Relaxed structures: PbFI

Sheets with different numbers of (001) layers were taken from layered PbFI, stacked as in the bulk. Each sheet stands free in vacuum, and its atoms and in-plane lattice relaxed.

PbFI (P4/nmm), relaxed in r2SCAN+rVV10 (VASP):
{"group": "P4/nmm", "origin": 2, "cell": {"a": 4.217, "c": 8.879}, "sites": [["F", "2a", 0.25, 0.75, 0], ["I", "2c", 0.25, 0.25, 0.3353], ["Pb", "2c", 0.25, 0.25, 0.8386]]}

PbFI (P4/nmm), relaxed in vdW-DF-cx (SIESTA):
{"group": "P4/nmm", "origin": 2, "cell": {"a": 4.256, "c": 8.633}, "sites": [["F", "2a", 0.25, 0.75, 0], ["I", "2c", 0.25, 0.25, 0.3444], ["Pb", "2c", 0.25, 0.25, 0.832]]}

A sheet of PbFI (P4/nmm), 1 layer, relaxed in r2SCAN+rVV10 (VASP):
6
Lattice="4.1727 0 0 0 4.1727 0 0 0 19.0463" pbc="T T F"
I 2.086 0 6.456
Pb 0 2.086 8.068
F 0 0 9.523
F 2.086 2.086 9.523
Pb 2.086 0 10.978
I 0 2.086 12.591

A sheet of PbFI (P4/nmm), 1 layer, relaxed in vdW-DF-cx (SIESTA):
6
Lattice="4.19 0 0 0 4.19 0 0 0 19.0463" pbc="T T F"
I 2.095 0 6.424
Pb 0 2.095 8.044
F 0 0 9.523
F 2.095 2.095 9.523
Pb 2.095 0 11.003
I 0 2.095 12.622

A sheet of PbFI (P4/nmm), 2 layers, relaxed in r2SCAN+rVV10 (VASP):
12
Lattice="4.1849 0 0 0 4.1849 0 0 0 27.9838" pbc="T T F"
I 2.092 0 6.388
Pb 0 2.092 7.992
F 0 0 9.441
F 2.092 2.092 9.441
Pb 2.092 0 10.891
I 0 2.092 12.473
I 2.092 0 15.511
Pb 0 2.092 17.092
F 0 0 18.543
F 2.092 2.092 18.543
Pb 2.092 0 19.992
I 0 2.092 21.596

A sheet of PbFI (P4/nmm), 2 layers, relaxed in vdW-DF-cx (SIESTA):
12
Lattice="4.2188 0 0 0 4.2188 0 0 0 27.9838" pbc="T T F"
I 2.109 0 6.531
Pb 0 2.109 8.129
F 0 0 9.595
F 2.109 2.109 9.595
Pb 2.109 0 11.063
I 0 2.109 12.622
I 2.109 0 15.362
Pb 0 2.109 16.921
F 0 0 18.389
F 2.109 2.109 18.389
Pb 2.109 0 19.855
I 0 2.109 21.453
